Crystal record: MgZn5O6 (P-3m1)

The starting structure is that of ZnO (Fm-3m), with 1/6 of the Zn replaced by Mg in one ordered arrangement.

Quantum ESPRESSO relaxed the cell in PBE, with GBRV 1.5 ultrasoft PBE pseudopotentials, cutoffs of 45 Ry for the orbitals and 360 Ry for the density, and Gaussian smearing of 0.02 eV. A copy was also relaxed with the machine-learned potential MACE-MPA-0 and optB88-vdW (VASP).

Computing times, on virtual CPUs of a shared server
Method | k-points | One run
PBE (Quantum ESPRESSO) | 9×9×2 | 1.9 min on 4 CPUs
optB88-vdW (VASP) | 9×9×2 | not given
r2SCAN (Quantum ESPRESSO) | 9×9×2 | 5.5 min on 8 CPUs
MACE-MPA-0 | n/a | under 1 s on 1 CPU
One run is the wall time to compute the 12-atom cell from scratch, at fixed geometry with those k-points, plus any analysis of its bands, orbitals and charges, which differs between methods.

The crystal is trigonal (P-3m1). Its primitive cell in POSCAR format:
MgZn5O6
1.0
3.0547 0 0
-1.5273 2.6454 0
0 0 14.9439
O Mg Zn
6 1 5
Direct
0.6667 0.3333 0.0797
0.3333 0.6667 0.9203
0 0 0.7516
0.6667 0.3333 0.5838
0.3333 0.6667 0.4162
0 0 0.2484
0 0 0
0.3333 0.6667 0.1647
0.6667 0.3333 0.8353
0.3333 0.6667 0.6676
0 0 0.5
0.6667 0.3333 0.3324

Mg has 6 O at 2.13 Å; Zn has 6 O at 2.16 to 2.17 Å.

Property | Method and value
Formation energy (eV/atom) | PBE gives −1.505, MACE-MPA-0 gives −1.666, optB88-vdW gives −1.796
Bulk modulus (GPa) | PBE gives 163, MACE-MPA-0 gives 175
Shear modulus (GPa) | PBE gives 66, MACE-MPA-0 gives 69

A sample of this composition has been made, with a cell that fits P63mc (Farmer et al., 2023).

At 0 K, PBE finds no imaginary vibration at the zone centre.